Crystal record: Ag9Cu (P2/m)

The starting structure is a calculated one from the Open Quantum Materials Database.

Method
The geometry is from r2SCAN (our DFT code, 500 eV cutoff) under symmetry constraints. Values from the hybrid HSE06 (our DFT code), PBEsol (our DFT code) and the machine-learned potential PET-OMat-S follow a separate relaxation.

Computing times, on virtual CPUs of a shared AMD EPYC server
Method | k-points | One run
r2SCAN (our DFT code) | 5×12×4 | 1.8 min on 1 CPU
r2SCAN (VASP) | 5×12×4 | not given
PBEsol (our DFT code) | 5×12×4 | 64 s on 1 CPU
MS-B86bl (VASP) | 5×12×4 | not given
r2SCAN+SOC (our DFT code) | 5×12×4 | 78 s on 6 CPUs
HISS (our DFT code) | 5×11×4 | 62 s on 8 CPUs
HSE06 (our DFT code) | 5×11×4 | 64 s on 8 CPUs
PET-OMat-S | n/a | under 1 s on 1 CPU
One run is the wall time to compute the 10-atom cell from scratch, at fixed geometry with those k-points, plus any analysis of its bands, orbitals and charges, which differs between methods.

HSE06 tends to make a metal's bands too wide and its moments too large, so a GGA is often nearer to measurement. The density of states is a broadened average over interpolated bands, and can be 20% or more from the value at the Fermi level itself. The k-mesh alone can make changes of about 3% in the density of states, so its trend here is hardly resolved.

Structure
The crystal is monoclinic (P2/m). Its primitive cell in POSCAR format:
Ag9Cu
1.0
7.0082 0 0.0166
0 2.8963 0
-2.1537 0 8.2435
Cu Ag
1 9
Direct
0 0 0
0.5 0.5 0.5
0.1951 0 0.598
0.8049 0 0.402
0.4082 0 0.1972
0.5918 0 0.8028
0.1027 0.5 0.2864
0.8973 0.5 0.7136
0.2854 0.5 0.9048
0.7146 0.5 0.0952

Stability
At 0 K, PBEsol finds no imaginary vibration at the zone centre. In r2SCAN it is unstable against its elements.

Properties
Property | Method and value
Formation energy (eV/atom) | r2SCAN gives 0.036, HSE06 gives 0.023, PBEsol gives 0.032, PET-OMat-S gives 0.031
Volume per atom (Å³) | r2SCAN gives 16.74, HSE06 gives 17.19, PBEsol gives 16.16, PET-OMat-S gives 17.27
Bulk modulus (GPa) | PET-OMat-S gives 89
Density of states within 0.4 eV of E_F (states/eV per atom) | r2SCAN gives 0.24, HSE06 gives 0.22, PBEsol gives 0.25

It has no band gap in r2SCAN. It has none in HISS or HSE06 either.